Crystal record: Hf3Zr2TaN6 (P3m1)

The starting structure is that of HfN (P6_3/mmc), with 1/3 of the Hf replaced by Zr and 1/6 of the Hf replaced by Ta in one ordered arrangement.

Method
We optimised the atoms and lattice with plane-wave r2SCAN in our DFT code, keeping the symmetry. For comparison we relaxed it with PBEsol (our DFT code), the machine-learned potential MACE-MPA-0 and the hybrid HSE12 (our DFT code).

Computing times, on virtual CPUs of a shared AMD EPYC server
Method | k-points | One run
r2SCAN (our DFT code) | 12×12×2 | 84 s on 1 CPU
r2SCAN (VASP) | 12×12×2 | not given
PBEsol (our DFT code) | 12×12×2 | 50 s on 1 CPU
v2-sregTM (VASP) | 12×12×2 | not given
r2SCAN+rVV10 (VASP) | 12×12×2 | not given
HSE12 (our DFT code) | 11×11×2 | 71 s on 6 CPUs
HSE06 (our DFT code) | 11×11×2 | 70 s on 6 CPUs
MACE-MPA-0 | n/a | under 1 s on 1 CPU
One run is the wall time to compute the 12-atom cell from scratch, at fixed geometry with those k-points, plus any analysis of its bands, orbitals and charges, which differs between methods.

HSE12 tends to make a metal's bands too wide and its moments too large, so a GGA is often nearer to measurement. HSE12 is a refit of the screened hybrid HSE06, with more exact exchange. The density of states is a broadened average over interpolated bands, and can be 20% or more from the value at the Fermi level itself.

Structure
The crystal is trigonal (P3m1). Its primitive cell in POSCAR format:
Hf3Zr2TaN6
1.0
1.561 -2.7037 0
-3.122 0 0
0 0 -16.4332
N Zr Hf Ta
6 2 3 1
Direct
0 0 0.0017
0 0 0.8368
0 0 0.6662
0 0 0.4965
0 0 0.3291
0 0 0.1697
0.6667 0.3333 0.7508
0.3333 0.6667 0.5821
0.3333 0.6667 0.9183
0.6667 0.3333 0.4171
0.6667 0.3333 0.0821
0.3333 0.6667 0.2495

Properties
Method | Formation energy (eV/atom) | Bulk modulus (GPa) | Density of states within 0.4 eV of E_F (states/eV per atom) | Shear modulus (GPa)
r2SCAN | −1.754 | n/a | 0.27 | n/a
PBEsol | −1.750 | 286 | 0.28 | 172
MACE-MPA-0 | −1.637 | 264 | n/a | 150
HSE12 | n/a | n/a | 0.20 | n/a

Stability
At 0 K, PBEsol finds no imaginary vibration at the zone centre.